Relaxed structures: LiAg2Sn

In LiAg2Sn, every Li atom was replaced by Cu or Pd. Each began in the structure of LiAg2Sn, and the atoms and the lattice relaxed within its symmetry.

LiAg2Sn (Fm-3m), relaxed in PBE (VASP):
{"group": "Fm-3m", "cell": {"a": 6.684}, "sites": [["Ag", "8c", 0.25, 0.25, 0.25], ["Li", "4a", 0, 0, 0], ["Sn", "4b", 0, 0, 0.5]]}

LiAg2Sn (Fm-3m), relaxed in rVV10 (Quantum ESPRESSO):
{"group": "Fm-3m", "cell": {"a": 6.703}, "sites": [["Ag", "8c", 0.25, 0.25, 0.25], ["Li", "4a", 0, 0, 0], ["Sn", "4b", 0, 0, 0.5]]}

LiAg2Sn (Fm-3m), relaxed in revTPSS (VASP):
{"group": "Fm-3m", "cell": {"a": 6.539}, "sites": [["Ag", "8c", 0.25, 0.25, 0.25], ["Li", "4a", 0, 0, 0], ["Sn", "4b", 0, 0, 0.5]]}

CuAg2Sn (Fm-3m), unstable to distortion according to a learned potential, relaxed in rVV10 (Quantum ESPRESSO):
{"group": "Fm-3m", "cell": {"a": 6.637}, "sites": [["Ag", "8c", 0.25, 0.25, 0.25], ["Cu", "4a", 0, 0, 0], ["Sn", "4b", 0, 0, 0.5]]}

CuAg2Sn (Fm-3m), unstable to distortion according to a learned potential, relaxed in revTPSS (VASP):
{"group": "Fm-3m", "cell": {"a": 6.47}, "sites": [["Ag", "8c", 0.25, 0.25, 0.25], ["Cu", "4a", 0, 0, 0], ["Sn", "4b", 0, 0, 0.5]]}

PdAg2Sn (Fm-3m), unstable to distortion according to a learned potential, relaxed in PBE (VASP):
{"group": "Fm-3m", "cell": {"a": 6.654}, "sites": [["Ag", "8c", 0.25, 0.25, 0.25], ["Pd", "4a", 0, 0, 0], ["Sn", "4b", 0, 0, 0.5]]}

PdAg2Sn (Fm-3m), unstable to distortion according to a learned potential, relaxed in rVV10 (Quantum ESPRESSO):
{"group": "Fm-3m", "cell": {"a": 6.69}, "sites": [["Ag", "8c", 0.25, 0.25, 0.25], ["Pd", "4a", 0, 0, 0], ["Sn", "4b", 0, 0, 0.5]]}

PdAg2Sn (Fm-3m), unstable to distortion according to a learned potential, relaxed in revTPSS (VASP):
{"group": "Fm-3m", "cell": {"a": 6.517}, "sites": [["Ag", "8c", 0.25, 0.25, 0.25], ["Pd", "4a", 0, 0, 0], ["Sn", "4b", 0, 0, 0.5]]}

CuAg2Sn (Fm-3m), held on the lattice of LiAg2Sn, relaxed in PBE (VASP):
{"group": "Fm-3m", "cell": {"a": 6.684}, "sites": [["Ag", "8c", 0.25, 0.25, 0.25], ["Cu", "4a", 0, 0, 0], ["Sn", "4b", 0, 0, 0.5]]}

CuAg2Sn (Fm-3m), held on the lattice of LiAg2Sn, relaxed in rVV10 (Quantum ESPRESSO):
{"group": "Fm-3m", "cell": {"a": 6.702}, "sites": [["Ag", "8c", 0.25, 0.25, 0.25], ["Cu", "4a", 0, 0, 0], ["Sn", "4b", 0, 0, 0.5]]}

CuAg2Sn (Fm-3m), held on the lattice of LiAg2Sn, relaxed in revTPSS (VASP):
{"group": "Fm-3m", "cell": {"a": 6.539}, "sites": [["Ag", "8c", 0.25, 0.25, 0.25], ["Cu", "4a", 0, 0, 0], ["Sn", "4b", 0, 0, 0.5]]}
